Magnetic moments of LiNi5O5F (P4/mmm)

The starting structure is Materials Project mp-753465.

VASP relaxed the atoms and the lattice in PBE+U, with PBE PAW potentials (Li_sv, O, F, Ni_pv), a 520 eV cutoff, Gaussian smearing of 0.05 eV, U = 6.2 eV on Ni d and 8×4×4 k-points along the computed cell's own vectors. r2SCAN was run once at that geometry, with no U, from the same starting spins. The spins are collinear and spin–orbit coupling is left out, so no moment has an orbital part. An atom's moment is the part within a sphere round it, so the atoms' moments needn't add up to the cell's. In a test, such moments on V to Ni lay typically 0.2 to 0.4 μB from measured ordered moments. In a test, a search of spin orders like the one below ended with antiparallel spins for three in four known antiferromagnets, and with parallel ones for seven in eight ferromagnets.

Computing times, on virtual CPUs of a shared Intel Xeon server
Method | k-points | Work | Runs | Total CPU time
PBE+U (VASP) | 8×4×4 | 1 cell of 24 atoms, relaxed | 8 | 18 h
r2SCAN (VASP) | 8×4×4 | 1 cell of 24 atoms, fixed geometry | 1 | 9 h
A total includes any relaxation, mostly from another method's geometry, and further runs for band edges, spin states, other properties or references, whose cells and meshes can differ.

The PBE+U formation energy is against the pure elements, each relaxed by the same method but with no U on Ni. It includes the fitted corrections of Wang et al. (2021) that the Materials Project uses: −0.687 eV for each O, −0.462 eV for each F and −2.541 eV for each Ni. In a test on known compounds, such values lay typically 0.05 eV per atom from measured enthalpies, and over 0.18 in one case of ten. It doesn't show whether the crystal is stable against other compounds.

The crystal is tetragonal (P4/mmm). Its 24-atom cell in JSON:
{"lattice_angstrom": [[2.9624, 0.0, 0.0], [0.0, 5.9249, 0.0], [0.0, 2.9624, 12.6712]], "species": ["Li", "Li", "O", "O", "O", "O", "O", "O", "O", "O", "O", "O", "F", "F", "Ni", "Ni", "Ni", "Ni", "Ni", "Ni", "Ni", "Ni", "Ni", "Ni"], "fractional": [[0.5, 0.0, 0.5], [0.5, 0.5, 0.5], [0.5, 0.9174, 0.6653], [0.0, 0.5833, 0.8334], [0.5, 0.25, 0.0], [0.0, 0.9167, 0.1666], [0.5, 0.0826, 0.3347], [0.5, 0.4174, 0.6653], [0.0, 0.0833, 0.8334], [0.5, 0.75, 0.0], [0.0, 0.4167, 0.1666], [0.5, 0.5826, 0.3347], [0.0, 0.75, 0.5], [0.0, 0.25, 0.5], [0.0, 0.6657, 0.6687], [0.5, 0.8337, 0.8326], [0.0, 0.0, 0.0], [0.5, 0.1663, 0.1674], [0.0, 0.8343, 0.3313], [0.0, 0.1657, 0.6687], [0.5, 0.3337, 0.8326], [0.0, 0.5, 0.0], [0.5, 0.6663, 0.1674], [0.0, 0.3343, 0.3313]]}

Spin moments in μB, in the same order of atoms:
PBE+U: 0.00 0.00 0.03 0.00 0.00 0.00 0.03 −0.03 0.00 0.00 0.00 −0.03 0.00 0.00 1.75 1.75 1.74 1.75 −1.75 −1.75 −1.75 −1.74 −1.75 1.75
r2SCAN: 0.00 0.00 0.05 0.01 0.00 −0.01 0.05 −0.05 −0.01 0.00 0.01 −0.05 0.00 0.00 1.60 1.60 1.59 1.60 −1.60 −1.60 −1.60 −1.59 −1.60 1.60

Net spin moment of the 24-atom cell: PBE+U gives 0.00 μB, r2SCAN gives 0.00 μB
Formation energy: PBE+U gives −1.537 eV/atom
Volume: PBE+U gives 9.27 Å³ per atom

In PBE+U the state given has antiparallel spins that cancel, and a gap at the computed k-points. Its spins started with sizes of 3 μB on Ni. The cell was doubled to hold this order. The crystal was first relaxed from a start with parallel spins, and two other patterns of signs were then tried at that geometry. The lower lay 70 meV per atom of Ni below the first state, so it was relaxed in its turn and is the one given. The first had parallel spins, with a net moment of 20.00 μB for this cell. An order that wasn't tried may lie lower. The relaxation kept the symmetry of the atoms and their starting spins. Any distortions of under 0.02 Å were then averaged out.